Computed properties of MgCdZn2Se4 (Pm)

MgCdZn2Se4 was built from MgCdZn2S4 (Pm; itself made from ZnS by substitution) by replacing S by Se.

Method
VASP relaxed the cell in PBE, with PBE PAW potentials (Mg, Zn, Se, Cd), a 450 eV cutoff, Gaussian smearing of 0.02 eV. That geometry also served for the hybrid HSE06@PBE (GPAW). A copy was also relaxed with the machine-learned potential PET-MAD-S 1.6+D3(BJ).

Computing times, on virtual CPUs of a shared server
Method | k-points | One run
PBE (VASP) | 5×6×3 | not given
mBJ (VASP) | 5×6×3 | not given
HSE06@PBE (GPAW) | 3×4×2 | 3.6 min on 2 CPUs
PET-MAD-S 1.6+D3(BJ) | n/a | under 1 s on 1 CPU
One run is the wall time to compute the 8-atom cell from scratch, at fixed geometry with those k-points, plus any analysis of its bands, orbitals and charges, which differs between methods.

Structure
data_MgCdZn2Se4
_symmetry_space_group_name_H-M 'Pm'
_symmetry_Int_Tables_number 6
_cell_length_a 5.904
_cell_length_b 4.172
_cell_length_c 8.398
_cell_angle_alpha 90
_cell_angle_beta 90.02
_cell_angle_gamma 90
loop_
_atom_site_label
_atom_site_fract_x
_atom_site_fract_y
_atom_site_fract_z
Mg1 0.5014 0.5 0.7407
Se1 0.2785 0.5 0.0065
Se2 0.7567 0 0.7365
Se3 0.2359 0.5 0.4925
Se4 0.7335 0 0.2641
Zn1 0.9985 0 0.4945
Zn2 0.497 0.5 0.2591
Cd1 0.9985 0 0.0061

Stability
At 0 K, PET-MAD-S 1.6+D3(BJ) finds no imaginary vibration in a supercell of 32 atoms.

Properties
Property | Method and value
Band gap (eV) | PBE gives 1.19, HSE06@PBE gives 2.08
Formation energy (eV/atom) | PBE gives −0.812, PET-MAD-S 1.6+D3(BJ) gives −0.970
Volume per atom (Å³) | PBE gives 25.86, PET-MAD-S 1.6+D3(BJ) gives 24.56
Bulk modulus (GPa) | PET-MAD-S 1.6+D3(BJ) gives 56
Harmonic-mean electron mass (m_e) | PBE gives 0.109

In PBE the gap is direct; the valence edge is mainly Se p; the conduction edge is mainly Se s and Zn s.